Computed properties of BaSr2TiCrO8 (R3m)

BaSr2TiCrO8 was built from Ba3TiMoO8 (R3m; itself made from Ba3Nb2O8 by substitution) by replacing 66.7% of the Ba by Sr in an ordered pattern, then replacing Mo by Cr.

Method
VASP relaxed the cell in PBEsol, with PBE PAW potentials (O, Ti_sv, Cr_pv, Sr_sv, Ba_sv_GW), a 520 eV cutoff, Gaussian smearing of 0.02 eV. That geometry also served for the hybrid HSE06 (VASP). A copy was also relaxed with the machine-learned potential PET-OMAD-S.

Computing times, on virtual CPUs of a shared server
Method | k-points | One run
PBEsol (VASP) | 6×6×6 | 3.6 min on 2 CPUs
HSE06 (VASP) | 3×3×3 | 19 min on 8 CPUs
PET-OMAD-S | n/a | under 1 s on 1 CPU
One run is the wall time to compute the 13-atom cell from scratch, at fixed geometry with those k-points, plus any analysis of its bands, orbitals and charges, which differs between methods.

A machine-learned potential finds that this structure, once disturbed, distorts and gains at least 5 meV per atom. The properties listed below are for a state with no moment on Cr.

Structure
The crystal is trigonal (R3m). Its primitive cell in extended XYZ format, in Å:
13
Lattice="2.8637 4.96 0 2.8637 -4.96 0 -2.8637 -1.6533 -6.7955" pbc="T T T"
O 1.504 0.868 -2.02
O 0 -1.737 -2.02
O 1.36 -4.092 -2.02
O 1.464 -2.462 -4.706
O 2.864 -0.037 -4.706
O 1.4 2.498 -4.706
O 0 0 -6.664
O 2.864 -1.653 -0.363
Ti 0 -3.307 -5.366
Cr 2.864 1.653 -1.498
Sr 2.864 -1.653 -6.571
Sr 2.864 -1.653 -2.768
Ba 0 0 -4.159

Stability
At 0 K, PET-OMAD-S finds it unstable, with imaginary vibration at the zone centre (down to 107i cm⁻¹).

Properties
Property | Method and value
Band gap (eV) | PBEsol gives 1.48, HSE06 gives 2.71
Formation energy (eV/atom) | PBEsol gives −2.797
Volume per atom (Å³) | PBEsol gives 14.85, PET-OMAD-S gives 14.87

In PBEsol the gap is nearly direct; the valence edge is mainly O p; the conduction edge is mainly Cr d and O p.